Computed properties of CdMnZnS3 (Imm2)

CdMnZnS3 was modelled from CdMnZnTe3 (Imm2) by replacing Te by S.

Method
We optimised the atoms and lattice with plane-wave PBEsol in VASP, keeping the symmetry. For comparison we relaxed it with the machine-learned potential PET-OMat-S.

Computing times, on virtual CPUs of a shared server
Method | k-points | One run
PBEsol (VASP) | 7×7×7 | 3.4 min on 2 CPUs
PET-OMat-S | n/a | under 1 s on 1 CPU
One run is the wall time to compute the 6-atom cell from scratch, at fixed geometry with those k-points, plus any analysis of its bands, orbitals and charges, which differs between methods.

The formation energy's elemental references include antiferromagnetic fcc Mn and the S8 molecule. Bulk CdMnZnS3 was computed with parallel spins. At its relaxed geometry under PBEsol, one antiparallel start ends about 195 meV per magnetic atom lower, so the moment, gap and stability given are not the ground state's.

Properties
Property | PBEsol | PET-OMat-S
Band gap (eV) | 0.57 | n/a
Formation energy (eV/atom) | −0.606 | −0.668
Spin moment per atom (μB) | 0.83 | n/a
Volume per atom (Å³) | 21.59 | 22.67
Bulk modulus (GPa) | n/a | 60
Harmonic-mean electron mass (m_e) | 0.329 | n/a

In PBEsol the valence edge is mainly S p and Mn d; the conduction edge is mainly Mn d and S s. Local-orbital LDA in the program SIESTA disagrees on the harmonic-mean electron mass, giving 3.374 m_e.

Stability
At 0 K, PET-OMat-S finds no imaginary vibration in a supercell of 24 atoms.

Structure
data_CdMnZnS3
_symmetry_space_group_name_H-M 'Imm2'
_symmetry_Int_Tables_number 44
_cell_length_a 3.924
_cell_length_b 3.929
_cell_length_c 16.802
_cell_angle_alpha 90
_cell_angle_beta 90
_cell_angle_gamma 90
loop_
_atom_site_label
_atom_site_fract_x
_atom_site_fract_y
_atom_site_fract_z
Mn1 0 0 0.3279
Zn1 0 0 0.6706
Cd1 0 0 0.0017
S1 0.5 0 0.247
S2 0 0.5 0.408
S3 0 0.5 0.0947